CdZn7Se2Te6 (Pmm2)

The starting structure is that of ZnTe (F-43m), with 1/4 of the Te replaced by Se and 1/8 of the Zn replaced by Cd in one ordered arrangement.

We optimised the atoms and lattice with plane-wave HSE06 in our DFT code, keeping the symmetry. For comparison we relaxed it with r2SCAN (our DFT code) and the machine-learned potential PET-OMat-S.

Computing times, on virtual CPUs of a shared AMD EPYC server
Method | k-points | One run
HSE06 (our DFT code) | 6×3×2 | 68 s on 6 CPUs
r2SCAN (our DFT code) | 6×3×2 | 68 s on 2 CPUs
GLLB-SC (GPAW) | 6×3×2 | not given
sX-LDA (VASP) | 3×2×1 | not given
PET-OMat-S | n/a | under 1 s on 1 CPU
One run is the wall time to compute the 16-atom cell from scratch, at fixed geometry with those k-points, plus any analysis of its bands, orbitals and charges, which differs between methods.

Spin-orbit coupling is left out of the properties listed below, though the crystal holds Te.

data_CdZn7Se2Te6
_symmetry_space_group_name_H-M 'Pmm2'
_symmetry_Int_Tables_number 25
_cell_length_a 4.306
_cell_length_b 8.623
_cell_length_c 12.156
_cell_angle_alpha 90
_cell_angle_beta 90
_cell_angle_gamma 90
loop_
_atom_site_label
_atom_site_fract_x
_atom_site_fract_y
_atom_site_fract_z
Zn1 0 0 0.7552
Zn2 0.5 0.2447 0.4906
Zn3 0 0 0.2363
Zn4 0 0.5 0.2367
Zn5 0.5 0.2474 0.0181
Se1 0.5 0 0.1286
Se2 0.5 0.5 0.1259
Cd1 0 0.5 0.7552
Te1 0.5 0 0.6252
Te2 0 0.2483 0.3633
Te3 0 0.2402 0.8915
Te4 0.5 0.5 0.6099

Property | HSE06 | r2SCAN | PET-OMat-S
Band gap (eV) | 1.83 | 1.44 | n/a
Formation energy (eV/atom) | −0.654 | −0.608 | −0.512
Volume per atom (Å³) | 28.21 | 27.81 | 28.79
Bulk modulus (GPa) | n/a | n/a | 44
Harmonic-mean electron mass (m_e) | n/a | 0.114 | n/a
Harmonic-mean hole mass (m_e) | n/a | 0.26 | n/a

In HSE06 the gap is direct. PBEsol+D3(BJ) in the program GPAW disagrees on the band gap, giving 0.78 eV. PBEsol in our DFT code disagrees on the band gap, giving 0.90 eV.

At 0 K, HSE06 finds no imaginary vibration at the zone centre.